Relaxed structures: PtGaS

Films of PtGaS were cut with (001) or (100) faces. Each has the bulk's composition, and bare surfaces. Indices refer to the conventional cell of the ordered crystal (P21). The in-plane lattice was held at the bulk's, and all atoms relaxed.

PtGaS (P21), relaxed in PBEsol:
{"group": "P2_1", "cell": {"a": 6.037, "b": 6.029, "c": 6.149, "beta": 114.63}, "sites": [["Ga", "2a", 0.1591, 0.8666, 0.0574], ["Ga", "2a", 0.3491, 0.365, 0.3744], ["Pt", "2a", 0.2093, 0.9996, 0.4587], ["Pt", "2a", 0.2445, 0.4967, 0.945], ["S", "2a", 0.171, 0.617, 0.5526], ["S", "2a", 0.3481, 0.1119, 0.8657]]}

The (001) surface of PtGaS (P21), 8.4 Å film, relaxed in r2SCAN:
18
Lattice="6.0803 0 0 0 6.0794 0 0 0 20.0945" pbc="T T F"
S 5.872 0.692 6.576
Ga 2.766 2.216 7.159
Pt 5.039 2.923 7.174
Ga 4.265 5.249 7.517
Pt 1.809 0.04 7.611
S 1.075 3.748 7.815
Ga 4.685 2.194 9.555
S 1.322 0.744 9.732
Pt 3.578 0.017 9.899
Pt 0.841 3.057 10.196
S 3.098 3.784 10.362
Ga 5.814 5.234 10.539
S 3.345 0.708 12.279
Pt 2.611 3.08 12.483
Ga 0.154 2.21 12.578
Ga 1.654 5.256 12.936
Pt 5.461 5.963 12.921
S 4.628 3.732 13.518

The (001) surface of PtGaS (P21), 8.4 Å film, relaxed in PBEsol:
18
Lattice="6.0356 0 0 0 6.0289 0 0 0 20.0945" pbc="T T F"
S 5.825 0.701 6.59
Ga 2.762 2.183 7.183
Pt 5.036 2.892 7.177
Ga 4.215 5.199 7.518
Pt 1.772 0.021 7.631
S 1.073 3.733 7.842
Ga 4.665 2.169 9.551
S 1.295 0.756 9.738
Pt 3.525 0.021 9.903
Pt 0.862 3.036 10.191
S 3.092 3.771 10.357
Ga 5.757 5.184 10.543
S 3.314 0.718 12.252
Pt 2.615 3.035 12.463
Ga 0.171 2.185 12.577
Ga 1.625 5.198 12.911
Pt 5.387 5.907 12.917
S 4.598 3.716 13.505

The (100) surface of PtGaS (P21), 11.0 Å film, relaxed in r2SCAN:
24
Lattice="6.0794 0 0 0 6.1795 0 0 0 22.3204" pbc="T T F"
S 3.665 5.017 6.489
S 0.712 0.303 6.644
Ga 5.25 1.955 6.993
Pt 5.918 4.285 7.069
Pt 2.966 0.918 7.413
Ga 2.129 3.51 7.501
S 3.882 0.427 9.403
Ga 5.323 3.648 9.407
Pt 3.084 2.655 9.729
Pt 0.035 5.92 9.718
Ga 2.255 4.994 10.212
S 0.733 1.968 10.297
S 3.773 2.811 12.023
Ga 5.295 5.964 12.109
Pt 0.044 2.124 12.591
Pt 3.075 5.039 12.602
Ga 2.283 1.131 12.913
S 0.842 4.352 12.917
Ga 5.169 1.269 14.819
Pt 6.005 3.861 14.908
Pt 2.878 0.494 15.251
Ga 2.21 2.824 15.328
S 3.751 4.477 15.676
S 0.625 5.942 15.832

The (100) surface of PtGaS (P21), 11.0 Å film, relaxed in PBEsol:
24
Lattice="6.0289 0 0 0 6.1494 0 0 0 22.3204" pbc="T T F"
S 3.624 5.005 6.546
S 0.688 0.311 6.73
Ga 5.152 1.978 7.053
Pt 5.848 4.305 7.122
Pt 2.895 0.908 7.471
Ga 2.095 3.477 7.535
S 3.883 0.416 9.433
Ga 5.291 3.631 9.447
Pt 0.074 5.912 9.675
Pt 3.069 2.616 9.767
Ga 2.267 4.961 10.236
S 0.766 1.949 10.295
S 3.781 2.807 12.026
Ga 5.281 5.945 12.085
Pt 0.055 2.14 12.554
Pt 3.089 4.994 12.645
Ga 2.277 1.125 12.873
S 0.868 4.34 12.888
Ga 5.109 1.279 14.785
Pt 5.909 3.848 14.849
Pt 2.834 0.451 15.199
Ga 2.137 2.778 15.267
S 3.703 4.445 15.59
S 0.61 5.9 15.775
